Relaxed structures: InGaN2

Biaxial strain was applied to InGaN2 in the (0001) plane. Positive strain is tensile. Indices refer to the conventional cell of the ordered crystal (P3m1). The atoms and the rest of the lattice relaxed, so that the only stress is the imposed one.

InGaN2 (P3m1), +1.5% biaxial strain in the (0001) plane, relaxed in PBEsol (VASP):
{"group": "P3m1", "cell": {"a": 3.404, "c": 16.352}, "sites": [["Ga", "1a", 0, 0, 0.1766], ["Ga", "1c", "2/3", "1/3", 0.3301], ["Ga", "1c", "2/3", "1/3", 0.6635], ["In", "1a", 0, 0, 0.4957], ["In", "1a", 0, 0, 0.8289], ["In", "1c", "2/3", "1/3", 0.0087], ["N", "1a", 0, 0, 0.2957], ["N", "1a", 0, 0, 0.6289], ["N", "1a", 0, 0, 0.9603], ["N", "1c", "2/3", "1/3", 0.1419], ["N", "1c", "2/3", "1/3", 0.4481], ["N", "1c", "2/3", "1/3", 0.7814]]}

InGaN2 (P3m1), +3% biaxial strain in the (0001) plane, relaxed in PBEsol (VASP):
{"group": "P3m1", "cell": {"a": 3.455, "c": 16.199}, "sites": [["Ga", "1a", 0, 0, 0.1761], ["Ga", "1c", "2/3", "1/3", 0.3297], ["Ga", "1c", "2/3", "1/3", 0.6632], ["In", "1a", 0, 0, 0.4947], ["In", "1a", 0, 0, 0.8279], ["In", "1c", "2/3", "1/3", 0.0076], ["N", "1a", 0, 0, 0.2963], ["N", "1a", 0, 0, 0.6295], ["N", "1a", 0, 0, 0.9611], ["N", "1c", "2/3", "1/3", 0.1424], ["N", "1c", "2/3", "1/3", 0.449], ["N", "1c", "2/3", "1/3", 0.7825]]}

InGaN2 (P3m1), +4.5% biaxial strain in the (0001) plane, relaxed in PBEsol (VASP):
{"group": "P3m1", "cell": {"a": 3.505, "c": 16.039}, "sites": [["Ga", "1a", 0, 0, 0.1756], ["Ga", "1c", "2/3", "1/3", 0.3292], ["Ga", "1c", "2/3", "1/3", 0.6629], ["In", "1a", 0, 0, 0.4937], ["In", "1a", 0, 0, 0.8269], ["In", "1c", "2/3", "1/3", 0.0065], ["N", "1a", 0, 0, 0.2969], ["N", "1a", 0, 0, 0.63], ["N", "1a", 0, 0, 0.9619], ["N", "1c", "2/3", "1/3", 0.1428], ["N", "1c", "2/3", "1/3", 0.45], ["N", "1c", "2/3", "1/3", 0.7835]]}

InGaN2 (P3m1), +4.5% biaxial strain in the (0001) plane, other dimensions held, relaxed in PBEsol (VASP):
{"group": "P3m1", "cell": {"a": 3.505, "c": 16.501}, "sites": [["Ga", "1a", 0, 0, 0.1765], ["Ga", "1c", "2/3", "1/3", 0.3304], ["Ga", "1c", "2/3", "1/3", 0.6639], ["In", "1a", 0, 0, 0.4948], ["In", "1a", 0, 0, 0.828], ["In", "1c", "2/3", "1/3", 0.0074], ["N", "1a", 0, 0, 0.2959], ["N", "1a", 0, 0, 0.6291], ["N", "1a", 0, 0, 0.9608], ["N", "1c", "2/3", "1/3", 0.1417], ["N", "1c", "2/3", "1/3", 0.449], ["N", "1c", "2/3", "1/3", 0.7825]]}
